Relaxed structures: Zr6C3O2

In Zr6C3O2, a fraction x of the Zr atoms was replaced by Hf. Every composition used one cell of 11 atoms with 6 of these sites, and the atoms and the lattice relaxed.

Zr6C3O2 (C2/m), relaxed in PBEsol:
{"group": "C2/m", "cell": {"a": 5.667, "b": 9.793, "c": 5.648, "beta": 109.54}, "sites": [["C", "2a", 0, 0, 0], ["C", "4g", 0, 0.3331, 0], ["O", "4h", 0, 0.1655, 0.5], ["Zr", "4i", 0.2466, 0, 0.7664], ["Zr", "8j", 0.2427, 0.1713, 0.2408]]}

Zr6C3O2 (C2/m), relaxed in HSE06:
{"group": "C2/m", "cell": {"a": 5.685, "b": 9.837, "c": 5.673, "beta": 109.54}, "sites": [["C", "2a", 0, 0, 0], ["C", "4g", 0, 0.3334, 0], ["O", "4h", 0, 0.1652, 0.5], ["Zr", "4i", 0.2479, 0, 0.7682], ["Zr", "8j", 0.2422, 0.171, 0.2385]]}

Zr6C3O2 (C2/m), relaxed in HSE12s:
{"group": "C2/m", "cell": {"a": 5.679, "b": 9.826, "c": 5.663, "beta": 109.55}, "sites": [["C", "2a", 0, 0, 0], ["C", "4g", 0, 0.3334, 0], ["O", "4h", 0, 0.1652, 0.5], ["Zr", "4i", 0.2478, 0, 0.7679], ["Zr", "8j", 0.2422, 0.171, 0.2387]]}

HfZr5C3O2 (Cm), relaxed in PBEsol:
{"group": "Cm", "cell": {"a": 5.662, "b": 9.771, "c": 5.636, "beta": 109.66}, "sites": [["C", "2a", 0.0016, 0, 0.9982], ["C", "4b", 0.4977, 0.1659, 0.9979], ["Hf", "2a", 0.2474, 0, 0.769], ["O", "4b", 0.0026, 0.1628, 0.5027], ["Zr", "2a", 0.2535, 0.5, 0.233], ["Zr", "4b", 0.2427, 0.1715, 0.2409], ["Zr", "4b", 0.2558, 0.3292, 0.7584]]}

HfZr5C3O2 (Cm), relaxed in HSE06:
{"group": "Cm", "cell": {"a": 5.682, "b": 9.819, "c": 5.664, "beta": 109.66}, "sites": [["C", "2a", 0.0012, 0, 0.9983], ["C", "4b", 0.4979, 0.1657, 0.9981], ["Hf", "2a", 0.2484, 0, 0.7699], ["O", "4b", 0.0026, 0.1624, 0.5026], ["Zr", "2a", 0.252, 0.5, 0.2315], ["Zr", "4b", 0.2423, 0.1711, 0.2385], ["Zr", "4b", 0.2564, 0.3294, 0.761]]}

Hf4Zr2C3O2 (C2), relaxed in PBEsol (doubtful: two programs disagree under PBEsol):
{"group": "C2", "cell": {"a": 5.63, "b": 9.723, "c": 5.596, "beta": 109.76}, "sites": [["C", "2a", 0, 0.3346, 0], ["C", "2a", 0, 0.667, 0], ["C", "2a", 0, 0.9975, 0], ["Hf", "4c", 0.2446, 0.8295, 0.2393], ["Hf", "4c", 0.2487, 0.9996, 0.7679], ["O", "2b", 0, 0.1643, 0.5], ["O", "2b", 0, 0.8387, 0.5], ["Zr", "4c", 0.2445, 0.1699, 0.2423]]}

Hf4Zr2C3O2 (C2), relaxed in HSE06:
{"group": "C2", "cell": {"a": 5.657, "b": 9.781, "c": 5.629, "beta": 109.76}, "sites": [["C", "2a", 0, 0.3347, 0], ["C", "2a", 0, 0.6668, 0], ["C", "2a", 0, 0.9976, 0], ["Hf", "4c", 0.2442, 0.8298, 0.2374], ["Hf", "4c", 0.2499, 0.9995, 0.7689], ["O", "2b", 0, 0.1638, 0.5], ["O", "2b", 0, 0.8392, 0.5], ["Zr", "4c", 0.2439, 0.1696, 0.2397]]}

Hf4Zr2C3O2 (C2), relaxed in HSE12s:
{"group": "C2", "cell": {"a": 5.652, "b": 9.772, "c": 5.621, "beta": 109.76}, "sites": [["C", "2a", 0, 0.3346, 0], ["C", "2a", 0, 0.6668, 0], ["C", "2a", 0, 0.9977, 0], ["Hf", "4c", 0.2442, 0.8297, 0.2377], ["Hf", "4c", 0.2496, 0.9995, 0.7685], ["O", "2b", 0, 0.1638, 0.5], ["O", "2b", 0, 0.8392, 0.5], ["Zr", "4c", 0.2439, 0.1697, 0.2398]]}

Hf5ZrC3O2 (P1), relaxed in PBEsol (doubtful: two programs disagree under PBEsol):
11
Lattice="2.8125 -4.8557 0.0031 2.8034 4.8503 -0.0082 -1.8743 -0.0044 5.2562" pbc="T T T"
Hf 3.776 0.003 1.219
Zr 0.925 -1.646 1.278
Hf 0.923 1.649 1.252
O 1.893 -3.274 2.642
O 1.841 3.25 2.635
Hf 2.826 -1.656 3.997
Hf -0.036 -0.008 4.029
Hf 2.817 1.639 3.987
C 0.948 -1.63 5.247
C 3.736 0.003 5.24
C 0.928 1.608 5.236

Hf5ZrC3O2 (P1), relaxed in HSE06:
11
Lattice="2.8277 -4.8867 0.0035 2.8181 4.8811 -0.01 -1.8856 -0.0055 5.2885" pbc="T T T"
Hf 3.791 0.004 1.22
Hf 0.93 1.657 1.249
Zr 0.931 -1.654 1.273
O 1.904 -3.301 2.658
O 1.849 3.275 2.651
Hf 2.838 -1.666 4.031
Hf 2.829 1.646 4.021
Hf -0.033 -0.01 4.059
C 0.951 -1.641 5.281
C 3.755 0.001 5.271
C 0.932 1.616 5.266

Hf6C3O2 (C2/m), relaxed in PBEsol (doubtful: two programs disagree under PBEsol):
{"group": "C2/m", "cell": {"a": 5.601, "b": 9.692, "c": 5.565, "beta": 109.62}, "sites": [["C", "2a", 0, 0, 0], ["C", "4g", 0, 0.3325, 0], ["Hf", "4i", 0.2493, 0.5, 0.2341], ["Hf", "8j", 0.2445, 0.1693, 0.2399], ["O", "4h", 0, 0.1651, 0.5]]}

Hf6C3O2 (C2/m), relaxed in HSE06:
{"group": "C2/m", "cell": {"a": 5.633, "b": 9.758, "c": 5.6, "beta": 109.63}, "sites": [["C", "2a", 0, 0, 0], ["C", "4g", 0, 0.3326, 0], ["Hf", "4i", 0.2482, 0.5, 0.2329], ["Hf", "8j", 0.2441, 0.1691, 0.2381], ["O", "4h", 0, 0.1645, 0.5]]}

Hf6C3O2 (C2/m), relaxed in HSE12s:
{"group": "C2/m", "cell": {"a": 5.629, "b": 9.751, "c": 5.594, "beta": 109.64}, "sites": [["C", "2a", 0, 0, 0], ["C", "4g", 0, 0.3326, 0], ["Hf", "4i", 0.2486, 0.5, 0.2332], ["Hf", "8j", 0.244, 0.1692, 0.2383], ["O", "4h", 0, 0.1645, 0.5]]}
